Relaxed structures: Sc12ZrAl3

One point defect at a time was put into Sc12ZrAl3: Al vacancy (site 2 of 2); Sc vacancy (site 3 of 5); Al interstitial. The perfect cell has 32 atoms. Its lattice was held, and the atoms relaxed.

Sc12ZrAl3 (P4/mmm), relaxed in r2SCAN (VASP):
{"group": "P4/mmm", "cell": {"a": 4.455, "c": 18.068}, "sites": [["Al", "1d", 0.5, 0.5, 0.5], ["Al", "2h", 0.5, 0.5, 0.2558], ["Sc", "1a", 0, 0, 0], ["Sc", "1b", 0, 0, 0.5], ["Sc", "2g", 0, 0, 0.257], ["Sc", "4i", 0, 0.5, 0.13], ["Sc", "4i", 0, 0.5, 0.3783], ["Zr", "1c", 0.5, 0.5, 0]]}

Sc12ZrAl3 (P4/mmm), relaxed in PBEsol (VASP):
{"group": "P4/mmm", "cell": {"a": 4.4, "c": 17.761}, "sites": [["Al", "1d", 0.5, 0.5, 0.5], ["Al", "2h", 0.5, 0.5, 0.2547], ["Sc", "1a", 0, 0, 0], ["Sc", "1b", 0, 0, 0.5], ["Sc", "2g", 0, 0, 0.2556], ["Sc", "4i", 0, 0.5, 0.129], ["Sc", "4i", 0, 0.5, 0.3772], ["Zr", "1c", 0.5, 0.5, 0]]}

A neutral Al vacancy (site 2 of 2) in Sc12ZrAl3 (P4/mmm), 32-atom cell, relaxed in r2SCAN (VASP):
{"group": "I4mm", "cell": {"a": 6.301, "c": 36.137}, "sites": [["Al", "2a", 0, 0, 0.2509], ["Al", "2a", 0, 0, 0.3721], ["Al", "2a", 0, 0, 0.6282], ["Al", "2a", 0, 0, 0.7504], ["Al", "2a", 0, 0, 0.8722], ["Sc", "4b", 0, 0.5, 0.1284], ["Sc", "4b", 0, 0.5, 0.2509], ["Sc", "4b", 0, 0.5, 0.3717], ["Sc", "4b", 0, 0.5, 0.4989], ["Sc", "8c", 0.2445, 0.2445, 0.6913], ["Sc", "8c", 0.246, 0.246, 0.5626], ["Sc", "8c", 0.2496, 0.2496, 0.9346], ["Sc", "8c", 0.2498, 0.2498, 0.8114], ["Zr", "2a", 0, 0, 0.4994], ["Zr", "2a", 0, 0, 0.9996]]}

A neutral Al vacancy (site 2 of 2) in Sc12ZrAl3 (P4/mmm), 32-atom cell, relaxed in PBEsol (VASP):
{"group": "I4mm", "cell": {"a": 6.223, "c": 35.522}, "sites": [["Al", "2a", 0, 0, 0.2508], ["Al", "2a", 0, 0, 0.3726], ["Al", "2a", 0, 0, 0.6275], ["Al", "2a", 0, 0, 0.75], ["Al", "2a", 0, 0, 0.8727], ["Sc", "4b", 0, 0.5, 0.1279], ["Sc", "4b", 0, 0.5, 0.2502], ["Sc", "4b", 0, 0.5, 0.3724], ["Sc", "4b", 0, 0.5, 0.4994], ["Sc", "8c", 0.2447, 0.2447, 0.6902], ["Sc", "8c", 0.2469, 0.2469, 0.5627], ["Sc", "8c", 0.2495, 0.2495, 0.9353], ["Sc", "8c", 0.2499, 0.2499, 0.8117], ["Zr", "2a", 0, 0, 0.4999], ["Zr", "2a", 0, 0, 0.9999]]}

A neutral Sc vacancy (site 3 of 5) in Sc12ZrAl3 (P4/mmm), 32-atom cell, relaxed in r2SCAN (VASP):
{"group": "I4mm", "cell": {"a": 6.301, "c": 36.137}, "sites": [["Al", "4b", 0, 0.5, 0.1276], ["Al", "4b", 0, 0.5, 0.2475], ["Al", "4b", 0, 0.5, 0.3719], ["Sc", "2a", 0, 0, 0.0014], ["Sc", "2a", 0, 0, 0.249], ["Sc", "2a", 0, 0, 0.3713], ["Sc", "2a", 0, 0, 0.5036], ["Sc", "2a", 0, 0, 0.6296], ["Sc", "2a", 0, 0, 0.7465], ["Sc", "2a", 0, 0, 0.872], ["Sc", "8c", 0.2441, 0.2441, 0.1852], ["Sc", "8c", 0.2484, 0.2484, 0.8101], ["Sc", "8c", 0.2493, 0.2493, 0.4363], ["Sc", "8c", 0.2497, 0.2497, 0.0684], ["Zr", "4b", 0, 0.5, 0.0024]]}

A neutral Sc vacancy (site 3 of 5) in Sc12ZrAl3 (P4/mmm), 32-atom cell, relaxed in PBEsol (VASP):
{"group": "I4mm", "cell": {"a": 6.223, "c": 35.522}, "sites": [["Al", "4b", 0, 0.5, 0.1271], ["Al", "4b", 0, 0.5, 0.2477], ["Al", "4b", 0, 0.5, 0.3726], ["Sc", "2a", 0, 0, 0.0011], ["Sc", "2a", 0, 0, 0.2491], ["Sc", "2a", 0, 0, 0.3721], ["Sc", "2a", 0, 0, 0.5034], ["Sc", "2a", 0, 0, 0.6286], ["Sc", "2a", 0, 0, 0.747], ["Sc", "2a", 0, 0, 0.8725], ["Sc", "8c", 0.2453, 0.2453, 0.1852], ["Sc", "8c", 0.2489, 0.2489, 0.8107], ["Sc", "8c", 0.2494, 0.2494, 0.4367], ["Sc", "8c", 0.2496, 0.2496, 0.0673], ["Zr", "4b", 0, 0.5, 0.0021]]}

A neutral Al interstitial in Sc12ZrAl3 (P4/mmm), 32-atom cell, relaxed in r2SCAN (VASP):
33
Lattice="-4.4553 4.4553 0 -4.4553 -4.4553 0 4.4553 0 18.0683" pbc="T T T"
Zr -6.59 2.228 0.083
Sc -4.368 -4.397 0.198
Sc -4.368 -0.058 0.198
Zr -2.116 2.228 0.494
Sc -4.53 2.228 2.426
Sc -4.245 -2.228 2.49
Sc -6.621 -0.102 2.554
Sc -2.166 0.102 2.554
Al -2.191 -2.228 4.726
Sc -4.428 0.026 4.738
Sc 0.028 -0.026 4.738
Al -2.206 2.228 4.712
Sc -6.689 -0.003 6.829
Sc -2.234 0.003 6.829
Sc -4.456 -2.228 6.86
Sc -4.476 2.228 6.917
Al -2.288 -2.228 8.981
Sc -4.497 -0.03 8.975
Sc -0.042 0.03 8.975
Al -2.244 2.228 9.015
Sc -0.129 -2.228 11.033
Sc 0.003 2.228 11.058
Sc 2.167 -0.063 11.236
Sc -2.288 0.063 11.236
Al -2.587 2.228 13.099
Al -2.284 -2.228 13.429
Sc -0.082 -0.364 13.448
Sc -4.537 0.364 13.448
Al -0.322 2.228 13.844
Sc 2.371 -0.505 15.647
Sc -2.084 0.505 15.647
Sc -0.31 -2.228 16.013
Sc 0.615 2.228 16.268

A neutral Al interstitial in Sc12ZrAl3 (P4/mmm), 32-atom cell, relaxed in PBEsol (VASP):
33
Lattice="-4.4002 4.4002 0 -4.4002 -4.4002 0 4.4002 0 17.761" pbc="T T T"
Zr -6.515 2.2 0.091
Sc -4.313 -4.321 0.213
Sc -4.313 -0.079 0.213
Zr -6.465 -2.2 0.453
Sc -4.438 2.2 2.352
Sc -4.206 -2.2 2.451
Sc -6.528 -0.078 2.487
Sc -2.127 0.078 2.487
Al -2.154 -2.2 4.63
Sc -4.367 0.028 4.631
Sc 0.033 -0.028 4.631
Al -2.171 2.2 4.61
Sc -4.4 -2.2 6.716
Sc -6.604 0.002 6.709
Sc -2.204 -0.002 6.709
Sc -4.413 2.2 6.775
Al -2.268 -2.2 8.823
Sc -4.444 -0.04 8.828
Sc -0.044 0.04 8.828
Al -2.219 2.2 8.853
Sc -0.132 -2.2 10.847
Sc -0.015 2.2 10.923
Sc -2.27 0.042 11.016
Sc 2.13 -0.042 11.016
Al -2.55 2.2 12.881
Al -2.254 -2.2 13.225
Sc -0.086 -0.339 13.197
Sc -4.486 0.339 13.197
Al -0.329 2.2 13.729
Sc 2.333 -0.441 15.402
Sc -2.067 0.441 15.402
Sc -0.291 -2.2 15.707
Sc 0.577 2.2 16.093
